Computed properties of Nb2Ru3Sn2 (R3m)

The starting structure is a calculated one from the Open Quantum Materials Database.

Our DFT code relaxed the cell in r2SCAN, with our DFT code's soft PAW datasets, plane waves to 500 eV, Gaussian smearing of 0.1 eV. A copy was also relaxed with PBEsol (our DFT code), the hybrid B3LYP+SOC (our DFT code) and the machine-learned potential MACE-MPA-0.

Computing times, on virtual CPUs of a shared AMD EPYC server
Method | k-points | One run
r2SCAN (our DFT code) | 9×9×9 | 2.1 min on 1 CPU
r2SCAN (VASP) | 9×9×9 | not given
PBEsol (our DFT code) | 9×9×9 | 86 s on 1 CPU
r2SCAN (our DFT code, second run) | 9×9×9 | 95 s on 1 CPU
mBEEF (VASP) | 9×9×9 | not given
B3LYP+SOC (our DFT code) | 4×4×4 | 1.9 min on 16 CPUs
HSE06 (our DFT code) | 4×4×4 | 2.9 min on 1 CPU
G0W0@HSE06 (VASP) | 4×4×4 | not given
evGW0@r2SCAN (VASP) | 4×4×4 | not given
MACE-MPA-0 | n/a | under 1 s on 1 CPU
One run is the wall time to compute the 7-atom cell from scratch, at fixed geometry with those k-points, plus any analysis of its bands, orbitals and charges, which differs between methods. Semilocal runs correct the energies, forces and stresses of B3LYP+SOC (our DFT code) and HSE06 (our DFT code) for a coarse k-mesh, and a single run's time leaves them out.

B3LYP is a global hybrid with parameters that were fitted to molecules.

Property | r2SCAN | PBEsol | B3LYP+SOC | MACE-MPA-0
Band gap (eV) | 0.27 | 0.05 | 1.10 | n/a
Formation energy (eV/atom) | −0.386 | −0.320 | n/a | −0.296
Volume per atom (Å³) | 17.51 | 17.22 | 17.93 | 17.62
Bulk modulus (GPa) | n/a | n/a | n/a | 213
Highest TO phonon at Γ (cm⁻¹) | 236 | 237 | n/a | 236

The self-consistent evGW0@r2SCAN in the program VASP gives a band gap of 0.27 eV. The hybrid HSE06 in our DFT code disagrees on the formation energy, giving −0.531 eV/atom.

At 0 K, r2SCAN finds no imaginary vibration at the zone centre.

data_Nb2Ru3Sn2
_symmetry_space_group_name_H-M 'R3m'
_symmetry_Int_Tables_number 160
_cell_length_a 4.44
_cell_length_b 4.44
_cell_length_c 21.544
_cell_angle_alpha 90
_cell_angle_beta 90
_cell_angle_gamma 120
loop_
_atom_site_label
_atom_site_fract_x
_atom_site_fract_y
_atom_site_fract_z
Nb1 0 0 0.9999
Nb2 0 0 0.493
Ru1 0 0 0.1234
Ru2 0 0 0.6191
Ru3 0 0 0.8717
Sn1 0 0 0.2534
Sn2 0 0 0.7425